Relaxed structures: Sn3SeTe2

In Sn3SeTe2 at 3 GPa, every Sn atom was replaced by Cd or Pb. Each began in the structure of Sn3SeTe2, and the atoms and the lattice relaxed at 3 GPa within its symmetry.

Cd3SeTe2 (I4/mmm), at 3 GPa, relaxed in r2SCAN (VASP):
{"group": "I4/mmm", "cell": {"a": 4.146, "c": 17.698}, "sites": [["Cd", "2a", 0, 0, 0], ["Cd", "4e", 0, 0, 0.3425], ["Se", "2b", 0, 0, 0.5], ["Te", "4e", 0, 0, 0.1657]]}

Cd3SeTe2 (I4/mmm), at 3 GPa, relaxed in PBEsol (VASP):
{"group": "I4/mmm", "cell": {"a": 4.095, "c": 17.493}, "sites": [["Cd", "2a", 0, 0, 0], ["Cd", "4e", 0, 0, 0.3418], ["Se", "2b", 0, 0, 0.5], ["Te", "4e", 0, 0, 0.1665]]}

Pb3SeTe2 (I4/mmm), at 3 GPa, relaxed in r2SCAN (VASP):
{"group": "I4/mmm", "cell": {"a": 4.459, "c": 18.865}, "sites": [["Pb", "2a", 0, 0, 0], ["Pb", "4e", 0, 0, 0.3397], ["Se", "2b", 0, 0, 0.5], ["Te", "4e", 0, 0, 0.1686]]}

Pb3SeTe2 (I4/mmm), at 3 GPa, relaxed in PBEsol (VASP):
{"group": "I4/mmm", "cell": {"a": 4.402, "c": 18.629}, "sites": [["Pb", "2a", 0, 0, 0], ["Pb", "4e", 0, 0, 0.3398], ["Se", "2b", 0, 0, 0.5], ["Te", "4e", 0, 0, 0.1692]]}
